Triclinic Li2Sn3PbCl10 from first principles

Li2Sn3PbCl10 was built from LiSn2Cl5 (P1) by replacing 25% of the Sn by Pb in an ordered pattern.

How was it computed?
We optimised the atoms and lattice with plane-wave PBEsol in GPAW. We then ran the hybrid HSE06 (VASP) on the result. For comparison we relaxed it with the machine-learned potential MACE-MPA-0.

Computing times, on virtual CPUs of a shared AMD EPYC server
Method | k-points | One run
PBEsol (GPAW) | 4×3×3 | 4.6 min on 6 CPUs
HSE06 (VASP) | 2×2×2 | not given
MACE-MPA-0 | n/a | under 1 s on 1 CPU
One run is the wall time to compute the 16-atom cell from scratch, at fixed geometry with those k-points, plus any analysis of its bands, orbitals and charges, which differs between methods.

Spin-orbit coupling is left out of the properties listed below, though the crystal holds Pb.

Where are the atoms?
The crystal is triclinic (P1). Its primitive cell in POSCAR format:
Li2Sn3PbCl10
1.0
4.1776 5.0437 -0.0483
-0.7168 4.2578 6.5412
3.9837 -5.7966 6.6602
Li Cl Pb Sn
2 10 1 3
Direct
0.9963 0.9952 0.9965
0.9913 0.4745 0.5196
0.769 0.7406 0.61
0.7623 0.2458 0.0924
0.2258 0.1772 0.4631
0.227 0.6777 0.9655
0.6237 0.9809 0.8747
0.6229 0.4728 0.3729
0.9977 0.2113 0.7722
0.9865 0.7044 0.2914
0.3717 0.4535 0.6719
0.3675 0.9558 0.1648
0.3335 0.7931 0.4427
0.3425 0.2976 0.9403
0.6474 0.6332 0.1078
0.6485 0.1241 0.605

Sn has 6 Cl at 2.67 to 3.08 Å; Pb has 6 Cl at 2.81 to 2.98 Å.

What is known of its stability?
At 0 K, MACE-MPA-0 finds a vibration that is very soft or unstable.

What does the calculation predict?
Method | Band gap (eV) | Formation energy (eV/atom) | Volume per atom (Å³) | Bulk modulus (GPa)
PBEsol | 2.51 | −1.248 | 27.06 | n/a
HSE06 | 3.41 | n/a | n/a | n/a
MACE-MPA-0 | n/a | −1.331 | 30.30 | 9

In PBEsol the gap is nearly direct in this ordered cell; the valence edge is mainly Cl p and Sn s; the conduction edge is mainly Sn p and Pb p.